Monoclinic Ca2Fe2O5 from first principles

The starting structure is Materials Project mp-1076319.

VASP relaxed the atoms and the lattice in PBE+U, with PBE PAW potentials (O, Ca_pv, Fe_pv), a 520 eV cutoff, Gaussian smearing of 0.05 eV, U = 5.3 eV on Fe d and 4×4×4 k-points along the computed cell's own vectors. r2SCAN was run once at that geometry, with no U, from the same starting spins. The spins are collinear and spin–orbit coupling is left out, so no moment has an orbital part. An atom's moment is the part within a sphere round it, so the atoms' moments needn't add up to the cell's. In a test, such moments on V to Ni lay typically 0.2 to 0.4 μB from measured ordered moments. In a test, a search of spin orders like the one below ended with antiparallel spins for three in four known antiferromagnets, and with parallel ones for seven in eight ferromagnets.

Computing times, on virtual CPUs of a shared Intel Xeon server
Method | k-points | Work | Runs | Total CPU time
PBE+U (VASP) | 4×4×4 | 1 cell of 18 atoms, relaxed | 7 | 1.9 h
r2SCAN (VASP) | 4×4×4 | 1 cell of 18 atoms, fixed geometry | 1 | 68 min
A total includes any relaxation, mostly from another method's geometry, and further runs for band edges, spin states, other properties or references, whose cells and meshes can differ.

The relaxed crystal lies within 0.1 Å of the higher symmetry Ima2. In a test of crystals so near a higher symmetry, about one in twenty had stopped over 1 meV per atom short of its minimum. The PBE+U formation energy is against the pure elements, each relaxed by the same method but with no U on Fe. It includes the fitted corrections of Wang et al. (2021) that the Materials Project uses: −0.687 eV for each O and −2.256 eV for each Fe. In a test on known compounds, such values lay typically 0.05 eV per atom from measured enthalpies, and over 0.18 in one case of ten. It doesn't show whether the crystal is stable against other compounds.

Net spin moment of the 18-atom cell: PBE+U gives 0.00 μB, r2SCAN gives 0.00 μB
Formation energy: PBE+U gives −2.465 eV/atom
Volume: PBE+U gives 12.79 Å³ per atom

In PBE+U the state given has antiparallel spins that cancel, and a gap at the computed k-points. Its spins started with sizes of 5 μB on Fe. The crystal was first relaxed from a start with parallel spins, and two other patterns of signs were then tried at that geometry. The lower lay 165 meV per atom of Fe below the first state, so it was relaxed in its turn and is the one given. The first had parallel spins, with a net moment of 20.00 μB for this cell. An order that wasn't tried may lie lower. The relaxation kept the symmetry of the atoms and their starting spins. Any distortions of under 0.02 Å were then averaged out. The crystal started in the space group Ima2 and ended in Cc. That change may belong to this one state at 0 K, and need not be seen in a sample.

The crystal is monoclinic (Cc). Its 18-atom cell in fractional coordinates:
a, b, c = 5.477, 5.669, 8.398 Å; α, β, γ = 70.27°, 70.96°, 90°
O 0.275 0.7633 0.9681
O 0.2397 0.2407 0.0311
O 0.775 0.7686 0.9681
O 0.7397 0.2282 0.0311
O 0.9047 0.7815 0.2831
O 0.1796 0.2145 0.7194
O 0.4047 0.4354 0.2831
O 0.6796 0.566 0.7194
O 0.3595 0.8731 0.5004
O 0.8595 0.1265 0.5004
Ca 0.3834 0.8641 0.2152
Ca 0.6026 0.1336 0.7858
Ca 0.8834 0.4207 0.2152
Ca 0.1026 0.5806 0.7858
Fe 0.0096 0.0022 0.9972
Fe 0.5097 0.5006 0.9972
Fe 0.7098 0.8177 0.4998
Fe 0.2098 0.1825 0.4998

Spin moments in μB, in the same order of atoms:
PBE+U: −0.01 −0.01 0.01 0.01 0.20 −0.09 −0.20 0.09 0.00 0.00 −0.01 0.00 0.01 0.00 4.21 −4.21 4.16 −4.16
r2SCAN: −0.02 −0.02 0.02 0.02 0.26 −0.12 −0.26 0.12 0.00 0.00 −0.01 0.00 0.01 0.00 3.99 −3.99 3.91 −3.91